Computed properties of LiVO3 (Cm)

LiVO3 was modelled from CuVO3 (Cm) by replacing Cu by Li.

How was it computed?
We optimised the atoms and lattice with plane-wave PBEsol in our DFT code, keeping the symmetry. We then ran the hybrid HSE06 (our DFT code) on the result. For comparison we relaxed it with the machine-learned potential PET-OMAD-S and r2SCAN (our DFT code).

Computing times, on virtual CPUs of a shared AMD EPYC server
Method | k-points | One run
PBEsol (our DFT code) | 8×6×8 | 33 s on 1 CPU
r2SCAN (our DFT code) | 8×6×8 | 23 s on 1 CPU
B3PW91 (VASP) | 5×3×5 | not given
HSE06 (our DFT code) | 5×3×5 | 38 s on 1 CPU
RPA@r2SCAN (VASP) | n/a | not given
HSE06+BSE (VASP) | 9×6×9 | not given
PET-OMAD-S | n/a | under 1 s on 1 CPU
One run is the wall time to compute the 5-atom cell from scratch, at fixed geometry with those k-points, plus any analysis of its bands, orbitals and charges, which differs between methods. The time of a method with +BSE in its name includes its semilocal bands and screening, but not the run whose gap it borrows. The RPA's time for a cell covers about twenty starts of its program, on the primitive cell and several k-meshes, which count as one run.

What does the calculation predict?
Property | PBEsol | HSE06 | PET-OMAD-S | r2SCAN
Band gap (eV) | 2.70 | 4.26 | n/a | 3.06
Formation energy (eV/atom) | −2.345 | n/a | n/a | −2.485
Volume per atom (Å³) | 15.26 | n/a | 15.24 | 15.20
Mean static permittivity | 5.4 | n/a | n/a | 5.3
Bulk modulus (GPa) | 46 | n/a | 44 | 45
Harmonic-mean electron mass (m_e) | n/a | n/a | n/a | 1.971
Harmonic-mean hole mass (m_e) | 2.89 | n/a | n/a | 2.90
Long-wavelength refractive index | 1.71 | n/a | n/a | 1.67
Shear modulus (GPa) | 12 | n/a | 13 | 13
Debye temperature from elasticity (K) | 305 | n/a | 322 | 316

In PBEsol the gap is indirect; the valence edge is mainly O p; the conduction edge is mainly V d. Excitons were added by the Bethe-Salpeter equation (HSE06+BSE, in VASP), on r2SCAN bands moved rigidly to the gap of HSE06. In tests, such excitons' binding energies lay 10 to 90% above those of published calculations. The ions are held still. In a polar crystal their screening weakens the real binding, at times severalfold if it is well under 1 eV. HSE06's gap is often 1 to 3 eV too narrow in a wide-gap crystal, and about 1 eV in a thin film, which puts the excitons too low by as much, and an index up to 15% too high. In HSE06+BSE, the lowest direct exciton's binding energy is 2.64 eV and the lowest bright exciton's energy is 2.84 eV. The binding energy counts from the smallest direct gap, and that exciton is dark or weak.

What has been measured?
A sample of this composition has been made, with a cell that fits C2/c (Miladi et al., 2025).

What is known of its stability?
At 0 K, PBEsol finds no imaginary vibration at the zone centre. The RPA's numerical error is about 5 meV per atom in a crystal with a clear gap and 15 in one without, or at times three times that, so it doesn't resolve smaller differences. In RPA@r2SCAN (VASP), at the PBEsol geometry and so with some strain energy, this crystal's formation energy from the elements is −2.342 eV/atom.

Where are the atoms?
The crystal is monoclinic (Cm). Its primitive cell in extended XYZ format, in Å:
5
Lattice="0 3.1153 0 -2.1773 0 4.5549 5.4363 -1.5576 -0.1204" pbc="T T T"
O 1.565 1.558 3.822
O -1.078 1.558 3.988
O 0.151 0 2.005
V 0.208 1.558 2.94
Li 0.102 0 -0.002

Li has 4 O at 1.90 to 2.01 Å; V has 4 O at 1.62 to 1.82 Å.